Relaxed structures: ZrSn2Se6

One point defect at a time was put into ZrSn2Se6: Zr vacancy; Sn-on-Zr antisite; Se interstitial. The perfect cell has 36 atoms. Its lattice was held, and the atoms relaxed.

ZrSn2Se6 (P-3m1), relaxed in r2SCAN+rVV10:
{"group": "P-3m1", "cell": {"a": 3.814, "c": 18.687}, "sites": [["Se", "2d", "1/3", "2/3", 0.252], ["Se", "2d", "1/3", "2/3", 0.5833], ["Se", "2d", "1/3", "2/3", 0.917], ["Sn", "2c", 0, 0, 0.1675], ["Zr", "1b", 0, 0, 0.5]]}

A neutral Zr vacancy in ZrSn2Se6 (P-3m1), 36-atom cell, relaxed in r2SCAN+D3(BJ):
{"group": "C2", "cell": {"a": 13.205, "b": 7.624, "c": 18.665, "beta": 90.0}, "sites": [["Se", "4c", 0.0492, 0.1964, 0.0533], ["Se", "4c", 0.0811, 0.2549, 0.4157], ["Se", "4c", 0.0817, 0.7564, 0.4153], ["Se", "4c", 0.0854, 0.2547, 0.7541], ["Se", "4c", 0.0856, 0.7548, 0.7537], ["Se", "4c", 0.0866, 0.7539, 0.0811], ["Se", "4c", 0.1617, 0.5044, 0.2458], ["Se", "4c", 0.1632, 0.0073, 0.2454], ["Se", "4c", 0.1671, 0.5029, 0.916], ["Se", "4c", 0.1701, 0.006, 0.5852], ["Se", "4c", 0.1704, 0.5048, 0.5847], ["Se", "4c", 0.2008, 0.9808, 0.908], ["Sn", "4c", 0.0028, 0.0056, 0.6692], ["Sn", "4c", 0.0037, 0.5052, 0.6684], ["Sn", "4c", 0.2473, 0.2555, 0.3303], ["Sn", "4c", 0.2474, 0.7555, 0.3295], ["Zr", "2a", 0, 0.5273, 0], ["Zr", "4c", 0.248, 0.2376, 0.9962]]}

A neutral Zr vacancy in ZrSn2Se6 (P-3m1), 36-atom cell, relaxed in rVV10:
{"group": "C2", "cell": {"a": 13.474, "b": 7.779, "c": 18.454, "beta": 90.0}, "sites": [["Se", "4c", 0.051, 0.2016, 0.0552], ["Se", "4c", 0.0815, 0.2563, 0.4188], ["Se", "4c", 0.0822, 0.7569, 0.4183], ["Se", "4c", 0.0846, 0.2542, 0.7582], ["Se", "4c", 0.085, 0.7551, 0.7577], ["Se", "4c", 0.0862, 0.7529, 0.0828], ["Se", "4c", 0.1617, 0.504, 0.2404], ["Se", "4c", 0.1624, 0.0086, 0.2411], ["Se", "4c", 0.1676, 0.5, 0.9144], ["Se", "4c", 0.1707, 0.0068, 0.5825], ["Se", "4c", 0.1709, 0.5049, 0.582], ["Se", "4c", 0.1972, 0.9761, 0.9072], ["Sn", "4c", 0.003, 0.0061, 0.6693], ["Sn", "4c", 0.0042, 0.5055, 0.6687], ["Sn", "4c", 0.2474, 0.7558, 0.328], ["Sn", "4c", 0.2475, 0.2556, 0.3293], ["Zr", "2a", 0, 0.5261, 0], ["Zr", "4c", 0.2495, 0.2369, 0.996]]}

A neutral Zr vacancy in ZrSn2Se6 (P-3m1), 36-atom cell, relaxed in r2SCAN+rVV10:
{"group": "C2", "cell": {"a": 13.211, "b": 7.627, "c": 18.687, "beta": 90.0}, "sites": [["Se", "4c", 0.0493, 0.1974, 0.5534], ["Se", "4c", 0.0799, 0.2542, 0.9156], ["Se", "4c", 0.0806, 0.7558, 0.9153], ["Se", "4c", 0.0864, 0.7555, 0.581], ["Se", "4c", 0.0868, 0.2541, 0.2541], ["Se", "4c", 0.0869, 0.7542, 0.2536], ["Se", "4c", 0.1602, 0.5036, 0.7457], ["Se", "4c", 0.1619, 0.0068, 0.7454], ["Se", "4c", 0.1672, 0.5042, 0.416], ["Se", "4c", 0.1713, 0.0054, 0.0853], ["Se", "4c", 0.1716, 0.504, 0.0848], ["Se", "4c", 0.201, 0.9827, 0.4078], ["Sn", "4c", 0.0042, 0.0049, 0.1693], ["Sn", "4c", 0.005, 0.5045, 0.1683], ["Sn", "4c", 0.246, 0.7548, 0.8294], ["Sn", "4c", 0.246, 0.2548, 0.8303], ["Zr", "2b", 0, 0.5285, 0.5], ["Zr", "4c", 0.248, 0.239, 0.4962]]}

A neutral Sn-on-Zr antisite in ZrSn2Se6 (P-3m1), 36-atom cell, relaxed in r2SCAN+D3(BJ):
{"group": "P-3m1", "cell": {"a": 7.624, "c": 18.665}, "sites": [["Se", "2d", "1/3", "2/3", 0.2513], ["Se", "2d", "1/3", "2/3", 0.5838], ["Se", "2d", "1/3", "2/3", 0.9178], ["Se", "6i", 0.1666, 0.3333, 0.0824], ["Se", "6i", 0.1668, 0.3337, 0.7487], ["Se", "6i", 0.1685, 0.337, 0.4158], ["Sn", "1b", 0, 0, 0.5], ["Sn", "2c", 0, 0, 0.167], ["Sn", "6i", 0.0003, 0.5001, 0.8332], ["Zr", "3f", 0, 0.5, 0.5]]}

A neutral Sn-on-Zr antisite in ZrSn2Se6 (P-3m1), 36-atom cell, relaxed in rVV10:
{"group": "P-3m1", "cell": {"a": 7.779, "c": 18.454}, "sites": [["Se", "2d", "1/3", "2/3", 0.2541], ["Se", "2d", "1/3", "2/3", 0.5853], ["Se", "2d", "1/3", "2/3", 0.922], ["Se", "6i", 0.1666, 0.3333, 0.0783], ["Se", "6i", 0.1669, 0.3337, 0.746], ["Se", "6i", 0.1707, 0.3414, 0.4137], ["Sn", "1b", 0, 0, 0.5], ["Sn", "2c", 0, 0, 0.1664], ["Sn", "6i", 0.0004, 0.5002, 0.8338], ["Zr", "3f", 0, 0.5, 0.5]]}

A neutral Sn-on-Zr antisite in ZrSn2Se6 (P-3m1), 36-atom cell, relaxed in r2SCAN+rVV10:
{"group": "P-3m1", "cell": {"a": 7.627, "c": 18.687}, "sites": [["Se", "2d", "1/3", "2/3", 0.2513], ["Se", "2d", "1/3", "2/3", 0.5838], ["Se", "2d", "1/3", "2/3", 0.9179], ["Se", "6i", 0.1666, 0.3333, 0.0824], ["Se", "6i", 0.1668, 0.3337, 0.7488], ["Se", "6i", 0.1685, 0.337, 0.4158], ["Sn", "1b", 0, 0, 0.5], ["Sn", "2c", 0, 0, 0.1669], ["Sn", "6i", 0.0003, 0.5001, 0.8333], ["Zr", "3f", 0, 0.5, 0.5]]}

A neutral Se interstitial in ZrSn2Se6 (P-3m1), 36-atom cell, relaxed in r2SCAN+D3(BJ):
37
Lattice="3.8119 -6.6024 0 3.8119 6.6024 0 0 0 18.665" pbc="T T T"
Se 3.8 -2.513 1.34
Se 3.802 4.044 1.317
Se 1.914 0.751 1.363
Se 5.689 0.751 1.363
Sn 1.88 2.937 2.896
Sn 5.722 2.937 2.897
Sn 3.801 6.228 2.897
Sn 3.801 -0.376 2.959
Se 3.801 -4.789 4.493
Se 1.848 -1.525 4.492
Se 5.754 -1.527 4.491
Se 3.801 1.84 4.523
Se 3.808 -0.244 6.613
Se 3.807 -2.184 7.927
Se 1.739 1.623 8.005
Se 5.875 1.624 8.005
Se 3.807 4.767 8.031
Zr 3.807 0.337 9.172
Zr 3.807 -6.221 9.593
Zr 1.808 -2.955 9.686
Zr 5.805 -2.955 9.686
Se 2.003 -0.669 11.004
Se 5.611 -0.669 11.004
Se 3.807 2.428 11.087
Se 3.807 -4 11.157
Se 3.801 -2.16 13.998
Se 1.893 1.13 13.989
Se 5.709 1.13 13.989
Se 3.801 4.425 13.983
Sn 5.706 -3.302 15.559
Sn 3.801 0.001 15.563
Sn 7.613 -0.002 15.553
Sn 5.708 3.301 15.559
Se 3.801 -4.433 17.13
Se 1.886 -1.132 17.128
Se 5.717 -1.132 17.128
Se 3.801 2.166 17.128

A neutral Se interstitial in ZrSn2Se6 (P-3m1), 36-atom cell, relaxed in rVV10:
37
Lattice="3.8896 -6.7369 0 3.8896 6.7369 0 0 0 18.4539" pbc="T T T"
Se 3.883 -2.527 1.23
Se 3.883 4.152 1.231
Se 1.951 0.808 1.269
Se 5.815 0.808 1.269
Sn 1.901 3.034 2.849
Sn 5.866 3.034 2.849
Sn 3.883 -0.343 2.871
Sn 3.883 6.391 2.865
Se 3.883 -4.855 4.513
Se 1.892 -1.532 4.509
Se 5.874 -1.532 4.509
Se 3.883 1.903 4.559
Se 3.882 -0.17 6.41
Se 3.88 -2.212 7.824
Se 1.759 1.621 7.872
Se 6.003 1.622 7.872
Se 3.88 4.83 7.893
Zr 3.881 0.33 9.062
Zr 3.881 -6.405 9.475
Zr 1.847 -3.043 9.564
Zr 5.914 -3.043 9.564
Se 2.037 -0.716 10.903
Se 5.724 -0.716 10.903
Se 3.88 -4.116 11.05
Se 3.88 2.459 10.979
Se 3.878 -2.207 13.81
Se 1.937 1.152 13.794
Se 5.819 1.152 13.794
Se 3.878 4.502 13.79
Sn 5.822 -3.382 15.414
Sn 3.878 -0.012 15.418
Sn 7.768 -0.017 15.391
Sn 5.823 3.354 15.414
Se 3.878 -4.545 17.026
Se 1.917 -1.173 17.027
Se 5.84 -1.172 17.027
Se 3.878 2.189 17.033

A neutral Se interstitial in ZrSn2Se6 (P-3m1), 36-atom cell, relaxed in r2SCAN+rVV10:
37
Lattice="3.8137 -6.6056 0 3.8137 6.6056 0 0 0 18.6871" pbc="T T T"
Se 3.803 -2.512 1.338
Se 3.804 4.047 1.315
Se 1.916 0.752 1.362
Se 5.692 0.752 1.362
Sn 1.882 2.939 2.896
Sn 5.725 2.939 2.897
Sn 3.804 6.232 2.897
Sn 3.804 -0.375 2.961
Se 3.804 -4.791 4.496
Se 1.85 -1.526 4.495
Se 5.758 -1.527 4.495
Se 3.804 1.842 4.527
Se 3.806 -0.243 6.619
Se 3.808 -2.186 7.937
Se 1.738 1.623 8.016
Se 5.876 1.623 8.016
Se 3.807 4.769 8.041
Zr 3.807 0.335 9.184
Zr 3.807 -6.225 9.605
Zr 1.809 -2.957 9.698
Zr 5.807 -2.957 9.698
Se 2.003 -0.67 11.019
Se 5.612 -0.67 11.019
Se 3.808 2.428 11.101
Se 3.807 -4.003 11.172
Se 3.804 -2.16 14.015
Se 1.895 1.131 14.007
Se 5.713 1.131 14.007
Se 3.804 4.427 14.001
Sn 5.71 -3.303 15.579
Sn 3.804 0 15.583
Sn 7.617 -0.002 15.572
Sn 5.711 3.302 15.579
Se 3.804 -4.436 17.153
Se 1.887 -1.133 17.151
Se 5.72 -1.133 17.151
Se 3.803 2.166 17.151
